Crystal record: V3Ta5 (P4/mmm)

This crystal was modelled from V3Mo5 (P4/mmm) by replacing Mo by Ta.

We optimised the atoms and lattice with plane-wave r2SCAN in our DFT code, keeping the symmetry. For comparison we relaxed it with the hybrid HSE06 (our DFT code).

Computing times, on virtual CPUs of a shared AMD EPYC server
Method | k-points | One run
r2SCAN (our DFT code) | 12×12×3 | 46 s on 1 CPU
r2SCAN+rVV10+SOC (our DFT code) | 12×12×3 | 56 s on 2 CPUs
OFR2 (VASP) | 12×12×3 | not given
HSE06 (our DFT code) | 10×10×3 | 46 s on 6 CPUs
One run is the wall time to compute the 8-atom cell from scratch, at fixed geometry with those k-points, plus any analysis of its bands, orbitals and charges, which differs between methods.

The resistivity is only the part that phonons cause in a perfect, ordered crystal, by the Boltzmann equation with harmonic phonons and no thermal expansion. In tests, half of 74 compounds measured 1.1 to 2 times r2SCAN's value, or 1.2 to 2.1 times PBEsol's, in part from their defects. A quarter measured more, carbides often several times as much, and a few about a third less than was computed. Spin-orbit coupling is left out, and can matter with Ta: in tests with Ta, W, Re, Ir and Pt, leaving it out put the resistivity 4 to 36% low. With a mean free path under about 3 nm a real metal's resistivity begins to saturate. That is left out, and may be why PBEsol puts titanium's and vanadium's about 25% high. Vanadium's is 60% high in r2SCAN, which makes its coupling too strong. The mean over directions is the inverse of the mean conductivity, and is near a polycrystal's value. HSE06 tends to make a metal's bands too wide and its moments too large, so a GGA is often nearer to measurement.

data_V3Ta5
_symmetry_space_group_name_H-M 'P4/mmm'
_symmetry_Int_Tables_number 123
_cell_length_a 3.184
_cell_length_b 3.184
_cell_length_c 12.866
_cell_angle_alpha 90
_cell_angle_beta 90
_cell_angle_gamma 90
loop_
_atom_site_label
_atom_site_fract_x
_atom_site_fract_y
_atom_site_fract_z
V1 0 0 0
V2 0.5 0.5 0.3774
Ta1 0 0 0.5
Ta2 0 0 0.2589
Ta3 0.5 0.5 0.1204

At 0 K, r2SCAN finds no imaginary vibration in a supercell of 256 atoms. In r2SCAN it is unstable against its elements.

Formation energy (eV/atom): r2SCAN gives 0.027, HSE06 gives 0.018
Volume per atom (Å³): r2SCAN gives 16.30, HSE06 gives 16.30
Resistivity from phonons at 300 K (mean over directions), in μΩ cm: r2SCAN gives 27.8
Bulk modulus (GPa): HSE06 gives 200

It has no band gap in r2SCAN, and the states at the Fermi level are mainly V d and Ta d. It has none in HSE06 either.